Relaxed structures: TiPdNiGa

In TiPdNiGa, every Ti atom was replaced by Sc or Hf. Each began in the structure of TiPdNiGa, and the atoms and the lattice relaxed within its symmetry.

TiPdNiGa (F-43m), relaxed in LDA (GPAW):
{"group": "F-43m", "cell": {"a": 5.954}, "sites": [["Ga", "4b", 0, 0, 0.5], ["Ni", "4c", 0.25, 0.25, 0.25], ["Pd", "4d", 0.25, 0.25, 0.75], ["Ti", "4a", 0, 0, 0]]}

TiPdNiGa (F-43m), relaxed in SCAN (VASP):
{"group": "F-43m", "cell": {"a": 6.009}, "sites": [["Ga", "4b", 0, 0, 0.5], ["Ni", "4c", 0.25, 0.25, 0.25], ["Pd", "4d", 0.25, 0.25, 0.75], ["Ti", "4a", 0, 0, 0]]}

HfPdNiGa (F-43m), relaxed in LDA (GPAW):
{"group": "F-43m", "cell": {"a": 6.133}, "sites": [["Ga", "4b", 0, 0, 0.5], ["Hf", "4a", 0, 0, 0], ["Ni", "4c", 0.25, 0.25, 0.25], ["Pd", "4d", 0.25, 0.25, 0.75]]}

HfPdNiGa (F-43m), relaxed in SCAN (VASP):
{"group": "F-43m", "cell": {"a": 6.172}, "sites": [["Ga", "4b", 0, 0, 0.5], ["Hf", "4a", 0, 0, 0], ["Ni", "4c", 0.25, 0.25, 0.25], ["Pd", "4d", 0.25, 0.25, 0.75]]}

ScPdNiGa (F-43m), held on the lattice of TiPdNiGa, spin-polarized, relaxed in r2SCAN (VASP):
{"group": "F-43m", "cell": {"a": 6.042}, "sites": [["Ga", "4b", 0, 0, 0.5], ["Ni", "4c", 0.25, 0.25, 0.25], ["Pd", "4d", 0.25, 0.25, 0.75], ["Sc", "4a", 0, 0, 0]]}

ScPdNiGa (F-43m), held on the lattice of TiPdNiGa, spin-polarized, relaxed in PBEsol (VASP):
{"group": "F-43m", "cell": {"a": 6.008}, "sites": [["Ga", "4b", 0, 0, 0.5], ["Ni", "4c", 0.25, 0.25, 0.25], ["Pd", "4d", 0.25, 0.25, 0.75], ["Sc", "4a", 0, 0, 0]]}

ScPdNiGa (F-43m), held on the lattice of TiPdNiGa, spin-polarized, relaxed in LDA (GPAW):
{"group": "F-43m", "cell": {"a": 5.954}, "sites": [["Ga", "4b", 0, 0, 0.5], ["Ni", "4c", 0.25, 0.25, 0.25], ["Pd", "4d", 0.25, 0.25, 0.75], ["Sc", "4a", 0, 0, 0]]}
